Relaxed structures: IrAl3

The amount of Zn in IrAl3 was varied, by putting it in place of one Al atom (3-fold site) in cells of 32 and 8 atoms. In each cell the atoms and the lattice relaxed.

Zn substituting for Al (3-fold site) in IrAl3 (P63/mmc), 4.17% Zn, relaxed in PBE (Quantum ESPRESSO):
{"group": "P-6m2", "cell": {"a": 8.599, "c": 7.791}, "sites": [["Al", "1b", 0, 0, 0.5], ["Al", "2h", "1/3", "2/3", 0.328], ["Al", "2i", "2/3", "1/3", 0.1691], ["Al", "3j", 0.0016, 0.5008, 0], ["Al", "3k", 0.0006, 0.5003, 0.5], ["Al", "6n", 0.1639, 0.3278, 0.1695], ["Al", "6n", 0.335, 0.1675, 0.3289], ["Ir", "1c", "1/3", "2/3", 0], ["Ir", "1f", "2/3", "1/3", 0.5], ["Ir", "3j", 0.3417, 0.1708, 0], ["Ir", "3k", 0.1664, 0.3328, 0.5], ["Zn", "1a", 0, 0, 0]]}

Zn substituting for Al (3-fold site) in IrAl3 (P63/mmc), 16.7% Zn, relaxed in PBE (Quantum ESPRESSO):
8
Lattice="4.2977 0 0 -2.1489 3.7219 0 0 0 7.8004" pbc="T T T"
Al 2.149 1.241 0.651
Zn 0 0 1.95
Ir 0 2.481 1.95
Al 2.149 1.241 3.249
Al 0 2.481 4.501
Al 0 0 5.85
Ir 2.149 1.241 5.85
Al 0 2.481 7.199
